Relaxed structures: CaAgSeCl

In CaAgSeCl, one Ag atom in 8 was replaced by Mg, Cd or Pb. All runs used one cell of 32 atoms, in which the atoms and the lattice relaxed.

CaAgSeCl (R-3m), relaxed in r2SCAN+D3(BJ):
{"group": "R-3m", "cell": {"a": 4.262, "c": 36.869}, "sites": [["Ag", "6c", 0, 0, 0.1879], ["Ca", "6c", 0, 0, 0.4026], ["Cl", "6c", 0, 0, 0.2984], ["Se", "6c", 0, 0, 0.1134]]}

CaAgSeCl (R-3m), relaxed in rVV10:
{"group": "R-3m", "cell": {"a": 4.341, "c": 36.449}, "sites": [["Ag", "6c", 0, 0, 0.1886], ["Ca", "6c", 0, 0, 0.4001], ["Cl", "6c", 0, 0, 0.3004], ["Se", "6c", 0, 0, 0.1114]]}

Mg substituting for Ag in CaAgSeCl (R-3m), 1 in 8, relaxed in r2SCAN+D3(BJ):
{"group": "R3m", "cell": {"a": 8.498, "c": 37.206}, "sites": [["Ag", "3a", 0, 0, 0.6906], ["Ag", "9b", 0.0196, 0.5098, 0.3122], ["Ag", "9b", 0.0304, 0.5152, 0.6878], ["Ca", "3a", 0, 0, 0.1028], ["Ca", "3a", 0, 0, 0.9086], ["Ca", "9b", 0.0006, 0.5003, 0.0968], ["Ca", "9b", 0.1688, 0.3376, 0.2315], ["Cl", "3a", 0, 0, 0.198], ["Cl", "3a", 0, 0, 0.7972], ["Cl", "9b", 0.1743, 0.3486, 0.1336], ["Cl", "9b", 0.1773, 0.3545, 0.5353], ["Mg", "3a", 0, 0, 0.3114], ["Se", "3a", 0, 0, 0.3808], ["Se", "3a", 0, 0, 0.6077], ["Se", "9b", 0.1686, 0.3372, 0.723], ["Se", "9b", 0.1751, 0.3503, 0.9475]]}

Mg substituting for Ag in CaAgSeCl (R-3m), 1 in 8, relaxed in rVV10:
{"group": "R3m", "cell": {"a": 8.677, "c": 36.553}, "sites": [["Ag", "3a", 0, 0, 0.6916], ["Ag", "9b", 0.0195, 0.5098, 0.3113], ["Ag", "9b", 0.0296, 0.5148, 0.6883], ["Ca", "3a", 0, 0, 0.1071], ["Ca", "3a", 0, 0, 0.9082], ["Ca", "9b", 0, 0.5, 0.0989], ["Ca", "9b", 0.1698, 0.3395, 0.2278], ["Cl", "3a", 0, 0, 0.1948], ["Cl", "3a", 0, 0, 0.7983], ["Cl", "9b", 0.1767, 0.3534, 0.1363], ["Cl", "9b", 0.1795, 0.359, 0.5338], ["Mg", "3a", 0, 0, 0.3109], ["Se", "3a", 0, 0, 0.3826], ["Se", "3a", 0, 0, 0.6056], ["Se", "9b", 0.1698, 0.3395, 0.7251], ["Se", "9b", 0.1769, 0.3539, 0.9455]]}

Cd substituting for Ag in CaAgSeCl (R-3m), 1 in 8, spin-polarized, relaxed in r2SCAN+D3(BJ):
{"group": "R3m", "cell": {"a": 8.494, "c": 37.541}, "sites": [["Ag", "3a", 0, 0, 0.6867], ["Ag", "9b", 0.169, 0.3381, 0.6465], ["Ag", "9b", 0.1699, 0.3398, 0.0222], ["Ca", "3a", 0, 0, 0.0955], ["Ca", "3a", 0, 0, 0.8989], ["Ca", "9b", 0.167, 0.334, 0.4319], ["Ca", "9b", 0.1683, 0.3366, 0.2355], ["Cd", "3a", 0, 0, 0.3119], ["Cl", "3a", 0, 0, 0.2029], ["Cl", "3a", 0, 0, 0.7995], ["Cl", "9b", 0.0051, 0.5026, 0.2005], ["Cl", "9b", 0.0079, 0.5039, 0.7984], ["Se", "3a", 0, 0, 0.3911], ["Se", "3a", 0, 0, 0.6136], ["Se", "9b", 0.0022, 0.5011, 0.3863], ["Se", "9b", 0.0057, 0.5028, 0.612]]}

Cd substituting for Ag in CaAgSeCl (R-3m), 1 in 8, spin-polarized, relaxed in rVV10:
{"group": "R3m", "cell": {"a": 8.662, "c": 37.06}, "sites": [["Ag", "3a", 0, 0, 0.6871], ["Ag", "9b", 0.1681, 0.3361, 0.023], ["Ag", "9b", 0.169, 0.3379, 0.6457], ["Ca", "3a", 0, 0, 0.0978], ["Ca", "3a", 0, 0, 0.8963], ["Ca", "9b", 0.1668, 0.3336, 0.4345], ["Ca", "9b", 0.1681, 0.3363, 0.2331], ["Cd", "3a", 0, 0, 0.3116], ["Cl", "3a", 0, 0, 0.2011], ["Cl", "3a", 0, 0, 0.8015], ["Cl", "9b", 0.0053, 0.5026, 0.1985], ["Cl", "9b", 0.0076, 0.5038, 0.8003], ["Se", "3a", 0, 0, 0.3921], ["Se", "3a", 0, 0, 0.6115], ["Se", "9b", 0.0032, 0.5016, 0.3884], ["Se", "9b", 0.0053, 0.5026, 0.6103]]}

Pb substituting for Ag in CaAgSeCl (R-3m), 1 in 8, spin-polarized, relaxed in r2SCAN+D3(BJ):
{"group": "R3m", "cell": {"a": 8.477, "c": 38.207}, "sites": [["Ag", "3a", 0, 0, 0.3168], ["Ag", "9b", 0.0168, 0.5084, 0.6871], ["Ag", "9b", 0.1734, 0.3468, 0.6415], ["Ca", "3a", 0, 0, 0.1055], ["Ca", "3a", 0, 0, 0.9053], ["Ca", "9b", 0.0049, 0.5024, 0.0983], ["Ca", "9b", 0.1668, 0.3336, 0.233], ["Cl", "3a", 0, 0, 0.1993], ["Cl", "3a", 0, 0, 0.7968], ["Cl", "9b", 0.1728, 0.3455, 0.1344], ["Cl", "9b", 0.1732, 0.3465, 0.535], ["Pb", "3a", 0, 0, 0.6845], ["Se", "3a", 0, 0, 0.3867], ["Se", "3a", 0, 0, 0.6063], ["Se", "9b", 0.1723, 0.3446, 0.9461], ["Se", "9b", 0.1737, 0.3475, 0.7243]]}

Pb substituting for Ag in CaAgSeCl (R-3m), 1 in 8, spin-polarized, relaxed in rVV10:
{"group": "R3m", "cell": {"a": 8.63, "c": 37.89}, "sites": [["Ag", "3a", 0, 0, 0.684], ["Ag", "9b", 0.0184, 0.5092, 0.6924], ["Ag", "9b", 0.173, 0.346, 0.6456], ["Ca", "3a", 0, 0, 0.0969], ["Ca", "3a", 0, 0, 0.892], ["Ca", "9b", 0.0014, 0.5007, 0.1026], ["Ca", "9b", 0.1691, 0.3382, 0.2326], ["Cl", "3a", 0, 0, 0.2017], ["Cl", "3a", 0, 0, 0.8028], ["Cl", "9b", 0.0115, 0.5058, 0.1973], ["Cl", "9b", 0.0126, 0.5063, 0.8003], ["Pb", "3a", 0, 0, 0.3139], ["Se", "3a", 0, 0, 0.3942], ["Se", "3a", 0, 0, 0.6112], ["Se", "9b", 0.0123, 0.5061, 0.3895], ["Se", "9b", 0.0138, 0.5069, 0.6075]]}
